Relaxed structures: Ir7Zn

One point defect at a time was put into Ir7Zn: Zn vacancy; Ir vacancy (next to 12 Ir); Ir vacancy (next to 10 Ir and 2 Zn). The perfect cell has 32 atoms. Its lattice was held, and the atoms relaxed.

Ir7Zn (Fm-3m), relaxed in r2SCAN+SOC:
{"group": "Fm-3m", "cell": {"a": 7.675}, "sites": [["Ir", "4a", 0, 0, 0], ["Ir", "24d", 0, 0.25, 0.25], ["Zn", "4b", 0, 0, 0.5]]}

A neutral Zn vacancy in Ir7Zn (Fm-3m), 32-atom cell, relaxed in r2SCAN:
{"group": "Pm-3m", "cell": {"a": 7.672}, "sites": [["Ir", "1a", 0, 0, 0], ["Ir", "3c", 0, 0.5, 0.5], ["Ir", "12i", 0, 0.2498, 0.2498], ["Ir", "12j", 0.2549, 0.2549, 0.5], ["Zn", "3d", 0, 0, 0.5]]}

A neutral Zn vacancy in Ir7Zn (Fm-3m), 32-atom cell, relaxed in PBEsol:
{"group": "Pm-3m", "cell": {"a": 7.644}, "sites": [["Ir", "1a", 0, 0, 0], ["Ir", "3c", 0, 0.5, 0.5], ["Ir", "12i", 0, 0.2499, 0.2499], ["Ir", "12j", 0.2549, 0.2549, 0.5], ["Zn", "3d", 0, 0, 0.5]]}

A neutral Zn vacancy in Ir7Zn (Fm-3m), 32-atom cell, relaxed in r2SCAN+SOC:
{"group": "Pm-3m", "cell": {"a": 7.675}, "sites": [["Ir", "1a", 0, 0, 0], ["Ir", "3c", 0, 0.5, 0.5], ["Ir", "12i", 0, 0.2498, 0.2498], ["Ir", "12j", 0.2548, 0.2548, 0.5], ["Zn", "3d", 0, 0, 0.5]]}

A neutral Ir vacancy (next to 12 Ir) in Ir7Zn (Fm-3m), 32-atom cell, relaxed in r2SCAN:
{"group": "Pm-3m", "cell": {"a": 7.672}, "sites": [["Ir", "3c", 0, 0.5, 0.5], ["Ir", "12i", 0, 0.2494, 0.2494], ["Ir", "12j", 0.2497, 0.2497, 0.5], ["Zn", "1b", 0.5, 0.5, 0.5], ["Zn", "3d", 0, 0, 0.5]]}

A neutral Ir vacancy (next to 12 Ir) in Ir7Zn (Fm-3m), 32-atom cell, relaxed in PBEsol:
{"group": "Pm-3m", "cell": {"a": 7.644}, "sites": [["Ir", "3c", 0, 0.5, 0.5], ["Ir", "12i", 0, 0.2492, 0.2492], ["Ir", "12j", 0.2497, 0.2497, 0.5], ["Zn", "1b", 0.5, 0.5, 0.5], ["Zn", "3d", 0, 0, 0.5]]}

A neutral Ir vacancy (next to 12 Ir) in Ir7Zn (Fm-3m), 32-atom cell, relaxed in r2SCAN+SOC:
{"group": "Pm-3m", "cell": {"a": 7.675}, "sites": [["Ir", "3c", 0, 0.5, 0.5], ["Ir", "12i", 0, 0.249, 0.249], ["Ir", "12j", 0.25, 0.25, 0.5], ["Zn", "1b", 0.5, 0.5, 0.5], ["Zn", "3d", 0, 0, 0.5]]}

A neutral Ir vacancy (next to 10 Ir and 2 Zn) in Ir7Zn (Fm-3m), 32-atom cell, relaxed in r2SCAN:
{"group": "Cmmm", "cell": {"a": 10.85, "b": 10.85, "c": 7.672}, "sites": [["Ir", "2a", 0, 0, 0], ["Ir", "2c", 0, 0.5, 0.5], ["Ir", "2d", 0, 0, 0.5], ["Ir", "4e", 0.25, 0.25, 0], ["Ir", "4f", 0.25, 0.25, 0.5], ["Ir", "4h", 0.2498, 0.5, 0.5], ["Ir", "4i", 0, 0.2495, 0], ["Ir", "16r", 0.1226, 0.374, 0.2516], ["Ir", "16r", 0.1256, 0.1242, 0.2483], ["Zn", "4g", 0.2372, 0.5, 0], ["Zn", "4j", 0, 0.2472, 0.5]]}

A neutral Ir vacancy (next to 10 Ir and 2 Zn) in Ir7Zn (Fm-3m), 32-atom cell, relaxed in PBEsol:
{"group": "Cmmm", "cell": {"a": 10.81, "b": 10.81, "c": 7.644}, "sites": [["Ir", "2a", 0, 0, 0], ["Ir", "2c", 0, 0.5, 0.5], ["Ir", "2d", 0, 0, 0.5], ["Ir", "4e", 0.25, 0.25, 0], ["Ir", "4f", 0.25, 0.25, 0.5], ["Ir", "4h", 0.2498, 0.5, 0.5], ["Ir", "4i", 0, 0.2498, 0], ["Ir", "16r", 0.1226, 0.3742, 0.2514], ["Ir", "16r", 0.1257, 0.1242, 0.2483], ["Zn", "4g", 0.2374, 0.5, 0], ["Zn", "4j", 0, 0.2474, 0.5]]}

A neutral Ir vacancy (next to 10 Ir and 2 Zn) in Ir7Zn (Fm-3m), 32-atom cell, relaxed in r2SCAN+SOC:
{"group": "Cmmm", "cell": {"a": 10.855, "b": 10.855, "c": 7.675}, "sites": [["Ir", "2a", 0, 0, 0], ["Ir", "2c", 0, 0.5, 0.5], ["Ir", "2d", 0, 0, 0.5], ["Ir", "4e", 0.25, 0.25, 0], ["Ir", "4f", 0.25, 0.25, 0.5], ["Ir", "4h", 0.25, 0.5, 0.5], ["Ir", "4i", 0, 0.2495, 0], ["Ir", "16r", 0.1226, 0.3743, 0.2515], ["Ir", "16r", 0.1256, 0.1243, 0.2483], ["Zn", "4g", 0.2369, 0.5, 0], ["Zn", "4j", 0, 0.2473, 0.5]]}
